Computed properties of Ba2LaVO6 (C2/m)

Ba2LaVO6 was built from Ba2LaSbO6 (P21/c) by replacing Sb by V.

Structure relaxed by PBEsol in the program VASP. Also run on that structure: the hybrid HSE06 (VASP) and r2SCAN (VASP). Relaxed separately: the machine-learned potential SevenNet-0.

Computing times, on virtual CPUs of a shared server
Method | k-points | One run
PBEsol (VASP) | 5×5×5 | 6.5 min on 1 CPU
r2SCAN (VASP) | 5×5×5 | 7.5 min on 2 CPUs
HSE06 (VASP) | 3×3×3 | 7.5 min on 8 CPUs
SevenNet-0 | n/a | under 1 s on 1 CPU
One run is the wall time to compute the 10-atom cell from scratch, at fixed geometry with those k-points, plus any analysis of its bands, orbitals and charges, which differs between methods.

The HSE06 k-mesh misses a band edge, which was reached by a step of 0.20 eV along the PBEsol bands.

Band gap (eV): PBEsol gives 1.56, HSE06 gives 2.92, r2SCAN gives 1.89
Formation energy (eV/atom): PBEsol gives −2.927
Volume per atom (Å³): PBEsol gives 14.95, SevenNet-0 gives 15.62
Bulk modulus (GPa): SevenNet-0 gives 120
Highest TO phonon at Γ (cm⁻¹): PBEsol gives 746, SevenNet-0 gives 710

In PBEsol the gap is indirect; the valence edge is mainly O p; the conduction edge is mainly V d.

At 0 K, PBEsol finds no imaginary vibration at the zone centre.

The crystal is monoclinic (C2/m). Its primitive cell in fractional coordinates:
a, b, c = 5.938, 5.938, 6.002 Å; α, β, γ = 120.02°, 120.02°, 59.9°
O 0.7222 0.7222 0.2696
O 0.3 0.7504 0.8043
O 0.2496 0.7 0.1957
O 0.7 0.2496 0.1957
O 0.7504 0.3 0.8043
O 0.2778 0.2778 0.7304
V 0.5 0.5 0
Ba 0.752 0.752 0.7546
Ba 0.248 0.248 0.2454
La 0 0 0.5